Relaxed structures: In2GaSb3

In In2GaSb3, one In atom in 8 (site 1 of 2) was replaced by Si, Zn or Cd. All runs used one cell of 24 atoms, in which the atoms and the lattice relaxed.

Si substituting for In (site 1 of 2) in In2GaSb3 (P3m1), 1 in 8, relaxed in PBEsol (VASP):
{"group": "P3m1", "cell": {"a": 8.987, "c": 11.02}, "sites": [["Ga", "1c", "2/3", "1/3", 0.0752], ["Ga", "3d", 0.1635, 0.3269, 0.0846], ["In", "1b", "1/3", "2/3", 0.7681], ["In", "3d", 0.3309, 0.1655, 0.7517], ["In", "3d", 0.5015, 0.0029, 0.414], ["Sb", "1a", 0, 0, 0.6481], ["Sb", "1b", "1/3", "2/3", 0.025], ["Sb", "1c", "2/3", "1/3", 0.3167], ["Sb", "3d", 0.0039, 0.502, 0.6679], ["Sb", "3d", 0.1593, 0.3187, 0.3269], ["Sb", "3d", 0.3308, 0.1654, 0.0074], ["Si", "1a", 0, 0, 0.4093]]}

Zn substituting for In (site 1 of 2) in In2GaSb3 (P3m1), 1 in 8, relaxed in PBEsol (VASP):
{"group": "P3m1", "cell": {"a": 8.949, "c": 11.029}, "sites": [["Ga", "1c", "2/3", "1/3", 0.0821], ["Ga", "3d", 0.1664, 0.3329, 0.0878], ["In", "1b", "1/3", "2/3", 0.7583], ["In", "3d", 0.0062, 0.5031, 0.4093], ["In", "3d", 0.3261, 0.163, 0.755], ["Sb", "1a", 0, 0, 0.6487], ["Sb", "1b", "1/3", "2/3", 0.0144], ["Sb", "1c", "2/3", "1/3", 0.3225], ["Sb", "3d", 0.1573, 0.3145, 0.327], ["Sb", "3d", 0.3317, 0.1659, 0.0104], ["Sb", "3d", 0.5006, 0.0011, 0.6645], ["Zn", "1a", 0, 0, 0.4116]]}

Cd substituting for In (site 1 of 2) in In2GaSb3 (P3m1), 1 in 8, relaxed in PBEsol (VASP):
{"group": "P3m1", "cell": {"a": 8.991, "c": 11.119}, "sites": [["Cd", "1a", 0, 0, 0.4166], ["Ga", "1c", "2/3", "1/3", 0.0854], ["Ga", "3d", 0.1676, 0.3353, 0.0841], ["In", "1b", "1/3", "2/3", 0.7542], ["In", "3d", 0.0047, 0.5024, 0.4104], ["In", "3d", 0.3311, 0.1656, 0.758], ["Sb", "1a", 0, 0, 0.6641], ["Sb", "1b", "1/3", "2/3", 0.0079], ["Sb", "1c", "2/3", "1/3", 0.3238], ["Sb", "3d", 0.1634, 0.3267, 0.3213], ["Sb", "3d", 0.3339, 0.1669, 0.0118], ["Sb", "3d", 0.5008, 0.0015, 0.6639]]}
